Relaxed structures: Sn2PtS5Se

Sheets with different numbers of (001) layers were taken from layered Sn2PtS5Se, stacked as in the bulk. Indices refer to the conventional cell of the ordered crystal (Cm). Each sheet stands free in vacuum, and its atoms and in-plane lattice relaxed.

Sn2PtS5Se (Cm), relaxed in r2SCAN+D3(BJ):
{"group": "Cm", "cell": {"a": 18.855, "b": 3.659, "c": 5.794, "beta": 90.6}, "sites": [["Pt", "2a", 0.1655, 0.5, 0.0003], ["S", "2a", 0.0615, 0.5, 0.7619], ["S", "2a", 0.1177, 0, 0.2231], ["S", "2a", 0.2701, 0.5, 0.2393], ["S", "2a", 0.3892, 0.5, 0.7516], ["S", "2a", 0.4459, 0, 0.258], ["Se", "2a", 0.215, 0, 0.7571], ["Sn", "2a", 0.0009, 0, 0.9993], ["Sn", "2a", 0.3343, 0, 0.0094]]}

Sn2PtS5Se (Cm), relaxed in rVV10:
{"group": "Cm", "cell": {"a": 19.304, "b": 3.749, "c": 5.64, "beta": 90.81}, "sites": [["Pt", "2a", 0.1654, 0.5, 0.0006], ["S", "2a", 0.0621, 0.5, 0.7494], ["S", "2a", 0.1177, 0, 0.2316], ["S", "2a", 0.2694, 0.5, 0.2524], ["S", "2a", 0.3885, 0.5, 0.742], ["S", "2a", 0.4467, 0, 0.2681], ["Se", "2a", 0.2148, 0, 0.7473], ["Sn", "2a", 0.001, 0, 0.996], ["Sn", "2a", 0.3344, 0, 0.0128]]}

A sheet of Sn2PtS5Se (Cm), 1 layer, relaxed in r2SCAN+D3(BJ):
9
Lattice="9.5947 0.0056 0 -0.6954 3.5805 0 0 0 15.9667" pbc="T T F"
S 8.204 1.593 6.487
S 2.188 0.425 6.704
S 4.645 2.76 6.654
Sn 0.012 0.002 7.972
Sn 6.183 1.201 7.987
Pt 2.712 2.385 8.019
Se 3.976 0.772 9.448
S 0.782 2.01 9.363
S 6.894 3.197 9.47

A sheet of Sn2PtS5Se (Cm), 1 layer, relaxed in rVV10:
9
Lattice="9.7785 0.006 0 -0.7086 3.6486 0 0 0 15.9667" pbc="T T F"
S 8.358 1.623 6.456
S 4.726 2.811 6.633
S 2.235 0.434 6.681
Sn 0.013 0.002 7.969
Sn 6.303 1.224 7.987
Pt 2.764 2.43 8.019
S 0.802 2.049 9.384
Se 4.048 0.786 9.479
S 7.031 3.259 9.497

A sheet of Sn2PtS5Se (Cm), 2 layers, relaxed in r2SCAN+D3(BJ):
18
Lattice="9.5962 0.0034 0 -0.6963 3.5853 0 0 0 21.6051" pbc="T T F"
S 8.246 1.602 6.388
S 4.66 2.765 6.536
S 2.208 0.429 6.612
Sn 0.042 0.008 7.884
Sn 6.208 1.206 7.859
Pt 2.742 2.393 7.921
Se 4.018 0.78 9.335
S 0.815 2.019 9.277
S 6.906 3.202 9.347
S 8.265 1.605 12.25
S 2.222 0.432 12.448
S 4.693 2.772 12.384
Sn 0.061 0.012 13.735
Sn 6.235 1.211 13.723
Pt 2.758 2.396 13.75
S 0.841 2.024 15.115
Se 4.027 0.782 15.174
S 6.931 3.206 15.216

A sheet of Sn2PtS5Se (Cm), 2 layers, relaxed in rVV10:
18
Lattice="9.7992 0.0027 0 -0.7113 3.6627 0 0 0 21.6051" pbc="T T F"
S 8.422 1.636 6.429
S 4.739 2.821 6.579
S 2.257 0.438 6.669
Sn 6.336 1.231 7.913
Sn 0.042 0.008 7.957
Pt 2.797 2.444 7.999
Se 4.103 0.797 9.436
S 0.836 2.063 9.378
S 7.046 3.269 9.433
S 8.448 1.641 12.161
S 4.787 2.83 12.283
S 2.269 0.441 12.353
Sn 6.372 1.238 13.649
Sn 0.065 0.013 13.676
Pt 2.817 2.448 13.67
Se 4.108 0.798 15.123
S 0.877 2.071 15.072
S 7.077 3.275 15.174
